Computed properties of NbB3 (R-3m)

NbB3 was modelled from MoB3 (R-3m) by replacing Mo by Nb.

How was it computed?
Our DFT code relaxed the cell in r2SCAN, with our DFT code's soft PAW datasets, plane waves to 500 eV, Gaussian smearing of 0.1 eV. That geometry also served for RPA@r2SCAN (VASP). A copy was also relaxed with the hybrid HSE06 (our DFT code) and PBEsol (our DFT code).

Computing times, on virtual CPUs of a shared AMD EPYC server
Method | k-points | One run
r2SCAN (our DFT code) | 9×9×9 | 38 s on 1 CPU
r2SCAN (VASP) | 9×9×9 | not given
PBEsol (our DFT code) | 9×9×9 | 30 s on 1 CPU
r2SCAN+SOC (our DFT code) | 9×9×9 | 61 s on 1 CPU
HSE06 (our DFT code) | 7×7×7 | 40 s on 2 CPUs
RPA@r2SCAN (VASP) | n/a | not given
PBEsol+DMFT (w2dynamics) | 12×12×12 | not given
One run is the wall time to compute the 8-atom cell from scratch, at fixed geometry with those k-points, plus any analysis of its bands, orbitals and charges, which differs between methods. The RPA's time for a cell covers about twenty starts of its program, on the primitive cell and several k-meshes, which count as one run. DMFT's k-points and times are for primitive cells, which can have fewer atoms, and one run covers its bands and all the iterations of its loop.

The RPA's numerical error is about 5 meV per atom in a crystal with a clear gap and 15 in one without, or at times three times that, so it doesn't resolve smaller differences. HSE06 tends to make a metal's bands too wide and its moments too large, so a GGA is often nearer to measurement. The density of states is a broadened average over interpolated bands, and can be 20% or more from the value at the Fermi level itself.

Where are the atoms?
Trigonal, R-3m (No. 166, hexagonal axes), with a = 5.255 Å, c = 9.958 Å
B 18f (0, 0.3355, 0)
Nb 6c (0, 0, 0.163)

What does the calculation predict?
Property | r2SCAN | HSE06 | PBEsol | RPA@r2SCAN
Formation energy (eV/atom) | −0.432 | −0.438 | −0.416 | −0.390
Volume per atom (Å³) | 9.92 | 9.81 | 9.77 | n/a
Bulk modulus (GPa) | n/a | 251 | 248 | n/a
Density of states at E_F (states/eV per atom) | 0.39 | 0.31 | 0.42 | n/a
Shear modulus (GPa) | n/a | 203 | 191 | n/a
Debye temperature from elasticity (K) | n/a | 947 | 920 | n/a
Highest phonon at Γ (cm⁻¹) | 853 | n/a | 870 | n/a

It has no band gap in r2SCAN, and the states at the Fermi level are mainly Nb d and B p. It has none in HSE06 either. Dynamical mean-field theory (PBEsol+DMFT in w2dynamics; U = 3 eV and J = 0.48 eV on Nb d) describes the paramagnet at 600 K. Such results depend on U and J. The paramagnet is a Fermi liquid. It has a mass enhancement of 1.1 and no large unscreened d moment.

What is known of its stability?
At 0 K, r2SCAN finds no imaginary vibration at the zone centre.